Relaxed structures: Hf2S3Se

Sheets with different numbers of (001) layers were taken from layered Hf2S3Se, stacked as in the bulk. Indices refer to the conventional cell of the ordered crystal (P21/m). On the hexagonal axes of the simpler crystal in which S and Se aren't told apart, (001) is of the type {0001}. Each sheet stands free in vacuum, and its atoms and in-plane lattice relaxed.

A sheet of Hf2S3Se (P21/m), 1 layer, relaxed in HSE06+D3 (VASP):
6
Lattice="3.6511 0 0 0 6.3204 0 0 0 16.0783" pbc="T T F"
S 2.738 0.536 6.526
S 0.913 3.679 6.535
Hf 0.913 1.567 7.939
Hf 2.738 4.753 7.944
S 0.913 5.79 9.362
Se 2.738 2.636 9.558

A sheet of Hf2S3Se (P21/m), 1 layer, relaxed in rVV10 (our DFT code):
6
Lattice="3.7031 0 0 0 6.4054 0 0 0 16.0783" pbc="T T F"
S 2.777 0.543 6.506
S 0.926 3.729 6.517
Hf 0.926 1.588 7.93
Hf 2.777 4.816 7.945
S 0.926 5.869 9.38
Se 2.777 2.67 9.588

A sheet of Hf2S3Se (P21/m), 1 layer, relaxed in r2SCAN+D3(BJ) (our DFT code):
6
Lattice="3.6681 0 0 0 6.3464 0 0 0 16.0783" pbc="T T F"
S 2.751 0.538 6.525
S 0.917 3.694 6.535
Hf 0.917 1.574 7.937
Hf 2.751 4.773 7.945
S 0.917 5.815 9.364
Se 2.751 2.646 9.558

A sheet of Hf2S3Se (P21/m), 2 layers, relaxed in HSE06+D3 (VASP):
12
Lattice="3.6482 0 0 0 6.316 0 0 0 22.0154" pbc="T T F"
S 2.736 0.536 6.422
S 0.912 3.683 6.436
Hf 0.912 1.569 7.834
Hf 2.736 4.755 7.847
S 0.912 5.794 9.266
Se 2.736 2.634 9.45
Se 0.912 3.783 12.565
S 2.736 0.624 12.75
Hf 0.912 1.663 14.168
Hf 2.736 4.848 14.182
S 2.736 2.734 15.579
S 0.912 5.881 15.594

A sheet of Hf2S3Se (P21/m), 2 layers, relaxed in rVV10 (our DFT code):
12
Lattice="3.7019 0 0 0 6.4038 0 0 0 22.0154" pbc="T T F"
S 2.776 0.543 6.491
S 0.925 3.74 6.512
Hf 0.925 1.594 7.912
Hf 2.776 4.824 7.943
S 0.925 5.88 9.382
Se 2.776 2.668 9.568
Se 0.925 3.838 12.447
S 2.776 0.626 12.633
Hf 0.925 1.682 14.072
Hf 2.776 4.913 14.103
S 2.776 2.767 15.504
S 0.925 5.963 15.524

A sheet of Hf2S3Se (P21/m), 2 layers, relaxed in r2SCAN+D3(BJ) (our DFT code):
12
Lattice="3.6645 0 0 0 6.341 0 0 0 22.0154" pbc="T T F"
S 2.748 0.54 6.503
S 0.916 3.703 6.521
Hf 0.916 1.579 7.913
Hf 2.748 4.778 7.935
S 0.916 5.822 9.356
Se 2.748 2.645 9.531
Se 0.916 3.798 12.484
S 2.748 0.62 12.66
Hf 0.916 1.665 14.081
Hf 2.748 4.864 14.103
S 2.748 2.74 15.494
S 0.916 5.903 15.512

A sheet of Hf2S3Se (P21/m), 3 layers, relaxed in HSE06+D3 (VASP):
18
Lattice="3.6477 0 0 0 6.3149 0 0 0 28.0177" pbc="T T F"
S 2.736 0.532 6.324
S 0.912 3.678 6.339
Hf 0.912 1.565 7.737
Hf 2.736 4.75 7.75
S 0.912 5.789 9.169
Se 2.736 2.629 9.354
Se 0.912 3.789 12.455
S 2.736 0.63 12.639
Hf 0.912 1.668 14.058
Hf 2.736 4.853 14.071
S 2.736 2.74 15.466
S 0.912 5.886 15.481
S 2.736 0.635 18.674
S 0.912 3.775 18.683
Hf 0.912 1.665 20.085
Hf 2.736 4.848 20.091
S 0.912 5.885 21.51
Se 2.736 2.733 21.706

A sheet of Hf2S3Se (P21/m), 3 layers, relaxed in rVV10 (our DFT code):
18
Lattice="3.7013 0 0 0 6.4024 0 0 0 28.0177" pbc="T T F"
S 2.776 0.542 6.489
S 0.925 3.739 6.51
Hf 0.925 1.593 7.91
Hf 2.776 4.823 7.942
S 0.925 5.878 9.381
Se 2.776 2.667 9.567
Se 0.925 3.843 12.437
S 2.776 0.632 12.624
Hf 0.925 1.688 14.063
Hf 2.776 4.918 14.093
S 2.776 2.772 15.495
S 0.925 5.967 15.516
S 2.776 0.641 18.455
S 0.925 3.824 18.466
Hf 0.925 1.686 19.881
Hf 2.776 4.912 19.895
S 0.925 5.964 21.33
Se 2.776 2.767 21.539

A sheet of Hf2S3Se (P21/m), 3 layers, relaxed in r2SCAN+D3(BJ) (our DFT code):
18
Lattice="3.6633 0 0 0 6.3384 0 0 0 28.0177" pbc="T T F"
S 2.747 0.539 6.489
S 0.916 3.701 6.507
Hf 0.916 1.578 7.9
Hf 2.747 4.775 7.922
S 0.916 5.82 9.343
Se 2.747 2.644 9.519
Se 0.916 3.801 12.466
S 2.747 0.625 12.641
Hf 0.916 1.669 14.062
Hf 2.747 4.867 14.083
S 2.747 2.743 15.474
S 0.916 5.905 15.492
S 2.747 0.635 18.497
S 0.916 3.787 18.507
Hf 0.916 1.669 19.909
Hf 2.747 4.864 19.916
S 0.916 5.905 21.337
Se 2.747 2.74 21.531
